Relaxed structures: YScSe2

In YScSe2, one Se atom in 14 was replaced by S, Cl or Te. All runs used one cell of 28 atoms, in which the atoms and the lattice relaxed.

YScSe2 (R-3m), relaxed in r2SCAN:
{"group": "R-3m", "cell": {"a": 3.974, "c": 19.404}, "sites": [["Sc", "3b", 0, 0, 0.5], ["Se", "6c", 0, 0, 0.2448], ["Y", "3a", 0, 0, 0]]}

YScSe2 (R-3m), relaxed in PBEsol:
{"group": "R-3m", "cell": {"a": 3.926, "c": 19.164}, "sites": [["Sc", "3b", 0, 0, 0.5], ["Se", "6c", 0, 0, 0.2445], ["Y", "3a", 0, 0, 0]]}

YScSe2 (R-3m), relaxed in r2SCAN+D3(BJ)-ATM:
{"group": "R-3m", "cell": {"a": 3.955, "c": 19.331}, "sites": [["Sc", "3b", 0, 0, 0.5], ["Se", "6c", 0, 0, 0.2447], ["Y", "3a", 0, 0, 0]]}

YScSe2 (R-3m), relaxed in HSE06:
{"group": "R-3m", "cell": {"a": 3.956, "c": 19.327}, "sites": [["Sc", "3b", 0, 0, 0.5], ["Se", "6c", 0, 0, 0.2444], ["Y", "3a", 0, 0, 0]]}

S substituting for Se in YScSe2 (R-3m), 1 in 14, relaxed in r2SCAN:
{"group": "R3", "cell": {"a": 10.489, "c": 19.378}, "sites": [["S", "3a", 0, 0, 0.7527], ["Sc", "3a", 0, 0, 0.5014], ["Sc", "9b", 0.0449, 0.2301, 0.1703], ["Sc", "9b", 0.1599, 0.7082, 0.4929], ["Se", "3a", 0, 0, 0.246], ["Se", "9b", 0.0425, 0.238, 0.9132], ["Se", "9b", 0.0464, 0.2388, 0.4231], ["Se", "9b", 0.1363, 0.7084, 0.2431], ["Se", "9b", 0.141, 0.7129, 0.7548], ["Y", "3a", 0, 0, 0.9994], ["Y", "9b", 0.0432, 0.2232, 0.6712], ["Y", "9b", 0.146, 0.7123, 0.9983]]}

S substituting for Se in YScSe2 (R-3m), 1 in 14, relaxed in PBEsol:
{"group": "R3", "cell": {"a": 10.357, "c": 19.126}, "sites": [["S", "3a", 0, 0, 0.7527], ["Sc", "3a", 0, 0, 0.501], ["Sc", "9b", 0.0448, 0.232, 0.169], ["Sc", "9b", 0.1582, 0.7077, 0.494], ["Se", "3a", 0, 0, 0.2455], ["Se", "9b", 0.0425, 0.2382, 0.913], ["Se", "9b", 0.0472, 0.2391, 0.4235], ["Se", "9b", 0.1358, 0.7081, 0.2426], ["Se", "9b", 0.1408, 0.7132, 0.7552], ["Y", "3a", 0, 0, 0.9999], ["Y", "9b", 0.043, 0.2251, 0.6706], ["Y", "9b", 0.1449, 0.7128, 0.999]]}

S substituting for Se in YScSe2 (R-3m), 1 in 14, relaxed in r2SCAN+D3(BJ)-ATM:
{"group": "R3", "cell": {"a": 10.441, "c": 19.291}, "sites": [["S", "3a", 0, 0, 0.7527], ["Sc", "3a", 0, 0, 0.5013], ["Sc", "9b", 0.0452, 0.2303, 0.1702], ["Sc", "9b", 0.1596, 0.7081, 0.4932], ["Se", "3a", 0, 0, 0.2459], ["Se", "9b", 0.0424, 0.238, 0.9132], ["Se", "9b", 0.0465, 0.2388, 0.4232], ["Se", "9b", 0.1361, 0.7082, 0.243], ["Se", "9b", 0.141, 0.713, 0.7549], ["Y", "3a", 0, 0, 0.9995], ["Y", "9b", 0.0431, 0.2236, 0.6711], ["Y", "9b", 0.1461, 0.7125, 0.9983]]}

S substituting for Se in YScSe2 (R-3m), 1 in 14, relaxed in HSE06:
{"group": "R3", "cell": {"a": 10.449, "c": 19.328}, "sites": [["S", "3a", 0, 0, 0.7518], ["Sc", "3a", 0, 0, 0.502], ["Sc", "9b", 0.0444, 0.2261, 0.1715], ["Sc", "9b", 0.1625, 0.7074, 0.492], ["Se", "3a", 0, 0, 0.2467], ["Se", "9b", 0.0417, 0.2382, 0.913], ["Se", "9b", 0.0455, 0.2386, 0.4239], ["Se", "9b", 0.1355, 0.7074, 0.2425], ["Se", "9b", 0.1404, 0.7123, 0.7547], ["Y", "3a", 0, 0, 0.9989], ["Y", "9b", 0.0425, 0.2217, 0.6718], ["Y", "9b", 0.1473, 0.7117, 0.9974]]}

Cl substituting for Se in YScSe2 (R-3m), 1 in 14, relaxed in r2SCAN:
{"group": "R3", "cell": {"a": 10.512, "c": 19.463}, "sites": [["Cl", "3a", 0, 0, 0.7491], ["Sc", "3a", 0, 0, 0.501], ["Sc", "9b", 0.0522, 0.2407, 0.1676], ["Sc", "9b", 0.1255, 0.7204, 0.5079], ["Se", "3a", 0, 0, 0.2453], ["Se", "9b", 0.0497, 0.2332, 0.9071], ["Se", "9b", 0.0502, 0.2399, 0.4208], ["Se", "9b", 0.1424, 0.716, 0.7563], ["Se", "9b", 0.1529, 0.722, 0.2483], ["Y", "3a", 0, 0, 0.001], ["Y", "9b", 0.0552, 0.2534, 0.6617], ["Y", "9b", 0.1417, 0.7182, 0.9983]]}

Cl substituting for Se in YScSe2 (R-3m), 1 in 14, relaxed in PBEsol:
{"group": "R3", "cell": {"a": 10.389, "c": 19.186}, "sites": [["Cl", "3a", 0, 0, 0.2487], ["Sc", "3a", 0, 0, 0.5], ["Sc", "9b", 0.0537, 0.7933, 0.1605], ["Sc", "9b", 0.1446, 0.4262, 0.4999], ["Se", "3a", 0, 0, 0.7551], ["Se", "9b", 0.0496, 0.8095, 0.9103], ["Se", "9b", 0.0543, 0.8185, 0.4189], ["Se", "9b", 0.1433, 0.4271, 0.2456], ["Se", "9b", 0.1497, 0.4334, 0.7594], ["Y", "3a", 0, 0, 0.9983], ["Y", "9b", 0.0509, 0.8089, 0.6675], ["Y", "9b", 0.1355, 0.415, 0.004]]}

Cl substituting for Se in YScSe2 (R-3m), 1 in 14, relaxed in r2SCAN+D3(BJ)-ATM:
{"group": "R3", "cell": {"a": 10.466, "c": 19.353}, "sites": [["Cl", "3a", 0, 0, 0.2496], ["Sc", "3a", 0, 0, 0.4994], ["Sc", "9b", 0.0536, 0.7929, 0.1596], ["Sc", "9b", 0.1448, 0.4259, 0.4998], ["Se", "3a", 0, 0, 0.7547], ["Se", "9b", 0.0497, 0.8093, 0.9104], ["Se", "9b", 0.055, 0.819, 0.4186], ["Se", "9b", 0.1436, 0.4268, 0.2458], ["Se", "9b", 0.1496, 0.4333, 0.7594], ["Y", "3a", 0, 0, 0.9986], ["Y", "9b", 0.0514, 0.8084, 0.6678], ["Y", "9b", 0.1355, 0.4142, 0.0045]]}

Cl substituting for Se in YScSe2 (R-3m), 1 in 14, relaxed in HSE06:
{"group": "R3", "cell": {"a": 10.471, "c": 19.42}, "sites": [["Cl", "3a", 0, 0, 0.7479], ["Sc", "3a", 0, 0, 0.5021], ["Sc", "9b", 0.0544, 0.2412, 0.168], ["Sc", "9b", 0.1224, 0.7203, 0.5083], ["Se", "3a", 0, 0, 0.2453], ["Se", "9b", 0.0495, 0.2317, 0.906], ["Se", "9b", 0.0499, 0.2395, 0.421], ["Se", "9b", 0.1426, 0.7167, 0.7566], ["Se", "9b", 0.1543, 0.7229, 0.2489], ["Y", "3a", 0, 0, 0.0021], ["Y", "9b", 0.0561, 0.255, 0.6609], ["Y", "9b", 0.1409, 0.7186, 0.9976]]}

Te substituting for Se in YScSe2 (R-3m), 1 in 14, relaxed in r2SCAN:
{"group": "R3", "cell": {"a": 10.566, "c": 19.54}, "sites": [["Sc", "3a", 0, 0, 0.5007], ["Sc", "9b", 0.0496, 0.24, 0.167], ["Sc", "9b", 0.1311, 0.7205, 0.5051], ["Se", "3a", 0, 0, 0.2448], ["Se", "9b", 0.0467, 0.2371, 0.4209], ["Se", "9b", 0.0528, 0.2372, 0.9093], ["Se", "9b", 0.1431, 0.7137, 0.7556], ["Se", "9b", 0.1504, 0.7206, 0.2468], ["Te", "3a", 0, 0, 0.7562], ["Y", "3a", 0, 0, 0.9998], ["Y", "9b", 0.0536, 0.2509, 0.6622], ["Y", "9b", 0.1414, 0.7145, 0.9992]]}

Te substituting for Se in YScSe2 (R-3m), 1 in 14, relaxed in PBEsol:
{"group": "R3", "cell": {"a": 10.434, "c": 19.295}, "sites": [["Sc", "3a", 0, 0, 0.4997], ["Sc", "9b", 0.055, 0.7967, 0.1623], ["Sc", "9b", 0.1425, 0.4258, 0.4999], ["Se", "3a", 0, 0, 0.7557], ["Se", "9b", 0.0472, 0.8099, 0.9106], ["Se", "9b", 0.0543, 0.8179, 0.4196], ["Se", "9b", 0.1428, 0.4297, 0.2458], ["Se", "9b", 0.1499, 0.4304, 0.7581], ["Te", "3a", 0, 0, 0.2428], ["Y", "3a", 0, 0, 0.9996], ["Y", "9b", 0.048, 0.8082, 0.6671], ["Y", "9b", 0.1359, 0.4152, 0.004]]}

Te substituting for Se in YScSe2 (R-3m), 1 in 14, relaxed in r2SCAN+D3(BJ)-ATM:
{"group": "R3", "cell": {"a": 10.518, "c": 19.453}, "sites": [["Sc", "3a", 0, 0, 0.5005], ["Sc", "9b", 0.0499, 0.2401, 0.1667], ["Sc", "9b", 0.1307, 0.7207, 0.5047], ["Se", "3a", 0, 0, 0.2448], ["Se", "9b", 0.0467, 0.2371, 0.421], ["Se", "9b", 0.0527, 0.237, 0.9091], ["Se", "9b", 0.1432, 0.7138, 0.7557], ["Se", "9b", 0.1505, 0.7207, 0.2469], ["Te", "3a", 0, 0, 0.7565], ["Y", "3a", 0, 0, 0.0001], ["Y", "9b", 0.0536, 0.251, 0.6625], ["Y", "9b", 0.1416, 0.7146, 0.9995]]}

Te substituting for Se in YScSe2 (R-3m), 1 in 14, relaxed in HSE06:
{"group": "R3", "cell": {"a": 10.512, "c": 19.487}, "sites": [["Sc", "3a", 0, 0, 0.5013], ["Sc", "9b", 0.0518, 0.2409, 0.1672], ["Sc", "9b", 0.1284, 0.7204, 0.5049], ["Se", "3a", 0, 0, 0.2445], ["Se", "9b", 0.0466, 0.2371, 0.4211], ["Se", "9b", 0.0525, 0.2364, 0.9085], ["Se", "9b", 0.1436, 0.7146, 0.7559], ["Se", "9b", 0.1511, 0.7212, 0.2471], ["Te", "3a", 0, 0, 0.7571], ["Y", "3a", 0, 0, 0.0005], ["Y", "9b", 0.054, 0.2509, 0.6617], ["Y", "9b", 0.1413, 0.7146, 0.9992]]}
